W2CoNiSi2 (R-3m)

The starting structure is that of CoSi2 (Fm-3m), with half of the Co replaced by Ni and half of the Si replaced by W in one ordered arrangement.

Method
We optimised the atoms and lattice with plane-wave PBEsol in GPAW, keeping the symmetry. We then ran r2SCAN (VASP) and LDA (VASP) on the result. For comparison we relaxed it with the machine-learned potential SevenNet-l3i5.

Computing times, on virtual CPUs of a shared server
Method | k-points | One run
PBEsol (GPAW) | 11×11×11 | 5.3 min on 8 CPUs
LDA (VASP) | 11×11×11 | not given
r2SCAN (VASP) | 11×11×11 | not given
SevenNet-l3i5 | n/a | under 1 s on 1 CPU
One run is the wall time to compute the 6-atom cell from scratch, at fixed geometry with those k-points, plus any analysis of its bands, orbitals and charges, which differs between methods.

A machine-learned potential finds that this structure, once disturbed, distorts and gains at least 59 meV per atom. The density of states is a broadened average over interpolated bands, and can be 20% or more from the value at the Fermi level itself. Bulk W2CoNiSi2 was computed with parallel spins. At its relaxed geometry under PBEsol, the lower of two antiparallel starts ends about 20 meV per magnetic atom higher, and no other order was tried.

Structure
The crystal is trigonal (R-3m). Its primitive cell in fractional coordinates:
a, b, c = 3.942, 3.942, 6.906 Å; α, β, γ = 106.58°, 106.58°, 60°
Si 0.1226 0.1226 0.3677
Si 0.8774 0.8774 0.6323
Co 0 0 0
Ni 0.5 0.5 0.5
W 0.3734 0.3734 0.1202
W 0.6266 0.6266 0.8798

Properties
Property | Method and value
Formation energy (eV/atom) | PBEsol gives 0.122, SevenNet-l3i5 gives 0.051
Spin moment per atom (μB) | PBEsol gives 0.24, r2SCAN gives 0.27, LDA gives 0.22
Volume per atom (Å³) | PBEsol gives 14.62, SevenNet-l3i5 gives 14.64
Bulk modulus (GPa) | SevenNet-l3i5 gives 164
Density of states at E_F (states/eV per atom) | PBEsol gives 0.51, r2SCAN gives 0.31, LDA gives 0.65

It has no band gap in PBEsol, and the states at the Fermi level are mainly Co d and W d.

Stability
At 0 K, SevenNet-l3i5 finds it unstable, with imaginary vibration in a supercell of 24 atoms (down to 50i cm⁻¹). In PBEsol it is unstable against its elements.